Relaxed structures: BaZnO2

In BaZnO2, a fraction x of the Ba atoms was replaced by Sr. Every composition used one cell of 8 atoms with 2 of these sites, and the atoms and the lattice relaxed.

BaZnO2 (Cmcm), relaxed in HSE06 (our DFT code):
{"group": "Cmcm", "cell": {"a": 3.474, "b": 11.974, "c": 5.966}, "sites": [["Ba", "4c", 0, 0.3735, 0.75], ["O", "4a", 0, 0, 0], ["O", "4c", 0, 0.3076, 0.25], ["Zn", "4c", 0, 0.1077, 0.75]]}

BaZnO2 (Cmcm), relaxed in PBEsol (our DFT code):
{"group": "Cmcm", "cell": {"a": 3.45, "b": 11.885, "c": 5.907}, "sites": [["Ba", "4c", 0, 0.3735, 0.75], ["O", "4a", 0, 0, 0], ["O", "4c", 0, 0.3063, 0.25], ["Zn", "4c", 0, 0.1089, 0.75]]}

BaZnO2 (Cmcm), relaxed in optB88-vdW (VASP):
{"group": "Cmcm", "cell": {"a": 3.495, "b": 12.03, "c": 5.969}, "sites": [["Ba", "4c", 0, 0.3738, 0.75], ["O", "4a", 0, 0, 0], ["O", "4c", 0, 0.3055, 0.25], ["Zn", "4c", 0, 0.1092, 0.75]]}

BaZnO2 (Cmcm), relaxed in MS1 (VASP):
{"group": "Cmcm", "cell": {"a": 3.492, "b": 12.027, "c": 5.999}, "sites": [["Ba", "4c", 0, 0.3742, 0.75], ["O", "4a", 0, 0, 0], ["O", "4c", 0, 0.3072, 0.25], ["Zn", "4c", 0, 0.1087, 0.75]]}

BaZnO2 (Cmcm), relaxed in WC (SIESTA):
{"group": "Cmcm", "cell": {"a": 3.464, "b": 11.959, "c": 5.902}, "sites": [["Ba", "4c", 0, 0.3742, 0.75], ["O", "4a", 0, 0, 0], ["O", "4c", 0, 0.3058, 0.25], ["Zn", "4c", 0, 0.1092, 0.75]]}

BaSrZn2O4 (Amm2), relaxed in PBEsol (our DFT code):
{"group": "Amm2", "cell": {"a": 5.844, "b": 3.389, "c": 11.603}, "sites": [["Ba", "2a", 0, 0, 0.6238], ["O", "2a", 0, 0, 0.3019], ["O", "2b", 0.5, 0, 0.7053], ["O", "4c", 0.2599, 0, 0.995], ["Sr", "2b", 0.5, 0, 0.3774], ["Zn", "2a", 0, 0, 0.8878], ["Zn", "2b", 0.5, 0, 0.1138]]}

BaSrZn2O4 (Amm2), relaxed in r2SCAN (our DFT code):
{"group": "Amm2", "cell": {"a": 5.876, "b": 3.413, "c": 11.684}, "sites": [["Ba", "2a", 0, 0, 0.6247], ["O", "2a", 0, 0, 0.3044], ["O", "2b", 0.5, 0, 0.7031], ["O", "4c", 0.2598, 0, 0.995], ["Sr", "2b", 0.5, 0, 0.3766], ["Zn", "2a", 0, 0, 0.889], ["Zn", "2b", 0.5, 0, 0.1122]]}

BaSrZn2O4 (Amm2), relaxed in optB88-vdW (VASP):
{"group": "Amm2", "cell": {"a": 5.903, "b": 3.432, "c": 11.749}, "sites": [["Ba", "2a", 0, 0, 0.6234], ["O", "2a", 0, 0, 0.3012], ["O", "2b", 0.5, 0, 0.7059], ["O", "4c", 0.2595, 0, 0.9951], ["Sr", "2b", 0.5, 0, 0.3777], ["Zn", "2a", 0, 0, 0.8873], ["Zn", "2b", 0.5, 0, 0.1141]]}

BaSrZn2O4 (Amm2), relaxed in MS1 (VASP):
{"group": "Amm2", "cell": {"a": 5.934, "b": 3.431, "c": 11.746}, "sites": [["Ba", "2a", 0, 0, 0.6241], ["O", "2a", 0, 0, 0.3032], ["O", "2b", 0.5, 0, 0.7038], ["O", "4c", 0.259, 0, 0.9953], ["Sr", "2b", 0.5, 0, 0.3773], ["Zn", "2a", 0, 0, 0.8884], ["Zn", "2b", 0.5, 0, 0.1124]]}

BaSrZn2O4 (Amm2), relaxed in WC (SIESTA):
{"group": "Amm2", "cell": {"a": 5.836, "b": 3.401, "c": 11.683}, "sites": [["Ba", "2a", 0, 0, 0.6231], ["O", "2a", 0, 0, 0.3014], ["O", "2b", 0.5, 0, 0.7056], ["O", "4c", 0.2599, 0, 0.9951], ["Sr", "2b", 0.5, 0, 0.378], ["Zn", "2a", 0, 0, 0.8876], ["Zn", "2b", 0.5, 0, 0.114]]}

SrZnO2 (Cmcm), relaxed in PBEsol (our DFT code):
{"group": "Cmcm", "cell": {"a": 3.327, "b": 11.329, "c": 5.757}, "sites": [["O", "4a", 0, 0, 0], ["O", "4c", 0, 0.289, 0.25], ["Sr", "4c", 0, 0.3809, 0.75], ["Zn", "4c", 0, 0.1184, 0.75]]}

SrZnO2 (Cmcm), relaxed in optB88-vdW (VASP):
{"group": "Cmcm", "cell": {"a": 3.367, "b": 11.475, "c": 5.815}, "sites": [["O", "4a", 0, 0, 0], ["O", "4c", 0, 0.2886, 0.25], ["Sr", "4c", 0, 0.3812, 0.75], ["Zn", "4c", 0, 0.1188, 0.75]]}

SrZnO2 (Cmcm), relaxed in MS1 (VASP):
{"group": "Cmcm", "cell": {"a": 3.372, "b": 11.473, "c": 5.833}, "sites": [["O", "4a", 0, 0, 0], ["O", "4c", 0, 0.2904, 0.25], ["Sr", "4c", 0, 0.3813, 0.75], ["Zn", "4c", 0, 0.1186, 0.75]]}

SrZnO2 (Cmcm), relaxed in WC (SIESTA):
{"group": "Cmcm", "cell": {"a": 3.336, "b": 11.399, "c": 5.75}, "sites": [["O", "4a", 0, 0, 0], ["O", "4c", 0, 0.2885, 0.25], ["Sr", "4c", 0, 0.3813, 0.75], ["Zn", "4c", 0, 0.1186, 0.75]]}
